Tetragonal Sr2Zn3Ga4Pb from first principles

Sr2Zn3Ga4Pb was derived from Sr2Zn3Ga4Si (P-4m2) by replacing Si by Pb.

Method
Structure relaxed by r2SCAN in the program VASP. Relaxed separately: the machine-learned potential PET-MAD-S 1.6.

Computing times, on virtual CPUs of a shared Intel Xeon server
Method | k-points | One run
r2SCAN (VASP) | 7×7×3 | not given
r2SCAN (GPAW) | 7×7×3 | 9.2 min on 6 CPUs
rSCAN (GPAW) | 7×7×3 | 6.8 min on 2 CPUs
mBEEF (VASP) | 7×7×3 | not given
PET-MAD-S 1.6 | n/a | under 1 s on 1 CPU
One run is the wall time to compute the 10-atom cell from scratch, at fixed geometry with those k-points, plus any analysis of its bands, orbitals and charges, which differs between methods.

The density of states is a broadened average over interpolated bands, and can be 20% or more from the value at the Fermi level itself.

Structure
The crystal is tetragonal (P-4m2). Its primitive cell in JSON:
{"lattice_angstrom": [[-4.4384, 0.0, 0.0], [0.0, -4.4384, 0.0], [0.0, 0.0, 11.0971]], "species": ["Pb", "Zn", "Zn", "Zn", "Ga", "Ga", "Ga", "Ga", "Sr", "Sr"], "fractional": [[0.5, 0.5, 0.0], [0.0, 0.0, 0.0], [0.0, 0.5, 0.6236], [0.5, 0.0, 0.3764], [0.5, 0.5, 0.5], [0.0, 0.0, 0.5], [0.0, 0.5, 0.848], [0.5, 0.0, 0.152], [0.0, 0.5, 0.2629], [0.5, 0.0, 0.7371]]}

Properties
Formation energy (eV/atom): r2SCAN gives −0.362, PET-MAD-S 1.6 gives −0.375
Volume per atom (Å³): r2SCAN gives 21.86, PET-MAD-S 1.6 gives 21.91
Density of states at E_F (states/eV per atom): r2SCAN gives 0.32

It has no band gap in r2SCAN.

Stability
At 0 K, PET-MAD-S 1.6 finds it unstable against strain.